Crystal record: CrFePt2 (Pmm2)

This crystal was modelled from CrFeIr2 (Pmm2) by replacing Ir by Pt.

VASP relaxed the cell in r2SCAN, with PBE PAW potentials (Cr, Fe, Pt), a 450 eV cutoff, Gaussian smearing of 0.1 eV. That geometry also served for BEEF-vdW (VASP). A copy was also relaxed with the machine-learned potential MACE-MPA-0.

Computing times, on virtual CPUs of a shared Intel Xeon server
Method | k-points | One run
r2SCAN (VASP) | 13×9×8 | not given
BEEF-vdW (VASP) | 13×9×8 | not given
MACE-MPA-0 | n/a | under 1 s on 1 CPU
PBEsol+DMFT (w2dynamics) | 12×8×8 | 13 min on 8 CPUs
One run is the wall time to compute the 4-atom cell from scratch, at fixed geometry with those k-points, plus any analysis of its bands, orbitals and charges, which differs between methods. DMFT's k-points and times are for primitive cells, which can have fewer atoms, and one run covers its bands and all the iterations of its loop.

r2SCAN tends to overstate a metal's moments. BEEF-vdW is a GGA with nonlocal correlation for dispersion forces, fitted with surface chemistry in mind. Bulk CrFePt2 (CrFePt2) was computed with parallel spins. At its relaxed geometry under PBEsol, the lower of two antiparallel starts ends about 90 meV per magnetic atom lower, so the moment, gap and stability given are not the ground state's. That test may not hold for r2SCAN, which finds much larger moments.

{"space_group": "Pmm2 (No. 25)", "abc_angstrom": [2.801, 4.521, 4.606], "angles": [90, 90, 90], "sites": [["Cr", "1a", 0, 0, 0.941], ["Fe", "1b", 0, 0.5, 0.365], ["Pt", "1c", 0.5, 0, 0.4465], ["Pt", "1d", 0.5, 0.5, 0.8676]]}

Property | Method and value
Formation energy (eV/atom) | r2SCAN gives −0.265, MACE-MPA-0 gives −0.212
Spin moment per atom (μB) | r2SCAN gives 1.86, BEEF-vdW gives 1.73
Volume per atom (Å³) | r2SCAN gives 14.58, MACE-MPA-0 gives 14.14
Bulk modulus (GPa) | MACE-MPA-0 gives 181

It has no band gap in r2SCAN, and the states at the Fermi level are mainly Cr d, Fe d and Pt d. RPA@PBEsol in the program VASP has no result, as its orbitals don't keep the cell's spin state. Dynamical mean-field theory (PBEsol+DMFT in w2dynamics; U = 4.5 eV and J = 0.7 eV on Cr d; U = 6.6 eV and J = 0.82 eV on Fe d) describes the paramagnet at 600 K. Such results depend on U and J. The paramagnet is a bad metal, in which d electrons of Cr and Fe scatter too strongly to form quasiparticles, so it has no mass enhancement. It has unscreened d moments of up to 3.7 μB.

At 0 K, MACE-MPA-0 finds no imaginary vibration in a supercell of 64 atoms.